Relaxed structures: Ti3Co3Ge2Si

Biaxial strain was applied to Ti3Co3Ge2Si in the (0001) plane. Positive strain is tensile. Indices refer to the conventional cell of the ordered crystal (P-62m). The atoms and the rest of the lattice relaxed, so that the only stress is the imposed one.

Ti3Co3Ge2Si (P-62m), -1% biaxial strain in the (0001) plane, spin-polarized, relaxed in PBE (GPAW):
{"group": "P-62m", "cell": {"a": 6.103, "c": 3.731}, "sites": [["Co", "3f", 0, 0.2365, 0], ["Ge", "2c", "1/3", "2/3", 0], ["Si", "1b", 0, 0, 0.5], ["Ti", "3g", 0, 0.5731, 0.5]]}

Ti3Co3Ge2Si (P-62m), -0.5% biaxial strain in the (0001) plane, spin-polarized, relaxed in PBE (GPAW):
{"group": "P-62m", "cell": {"a": 6.134, "c": 3.712}, "sites": [["Co", "3f", 0, 0.2368, 0], ["Ge", "2c", "1/3", "2/3", 0], ["Si", "1b", 0, 0, 0.5], ["Ti", "3g", 0, 0.5749, 0.5]]}

Ti3Co3Ge2Si (P-62m), +0.5% biaxial strain in the (0001) plane, spin-polarized, relaxed in PBE (GPAW):
{"group": "P-62m", "cell": {"a": 6.195, "c": 3.669}, "sites": [["Co", "3f", 0, 0.2376, 0], ["Ge", "2c", "1/3", "2/3", 0], ["Si", "1b", 0, 0, 0.5], ["Ti", "3g", 0, 0.5784, 0.5]]}

Ti3Co3Ge2Si (P-62m), +1% biaxial strain in the (0001) plane, spin-polarized, relaxed in PBE (GPAW):
{"group": "P-62m", "cell": {"a": 6.226, "c": 3.645}, "sites": [["Co", "3f", 0, 0.2382, 0], ["Ge", "2c", "1/3", "2/3", 0], ["Si", "1b", 0, 0, 0.5], ["Ti", "3g", 0, 0.5802, 0.5]]}

Ti3Co3Ge2Si (P-62m), +1% biaxial strain in the (0001) plane, other dimensions held, spin-polarized, relaxed in PBE (GPAW):
{"group": "P-62m", "cell": {"a": 6.226, "c": 3.691}, "sites": [["Co", "3f", 0, 0.2374, 0], ["Ge", "2c", "1/3", "2/3", 0], ["Si", "1b", 0, 0, 0.5], ["Ti", "3g", 0, 0.5784, 0.5]]}
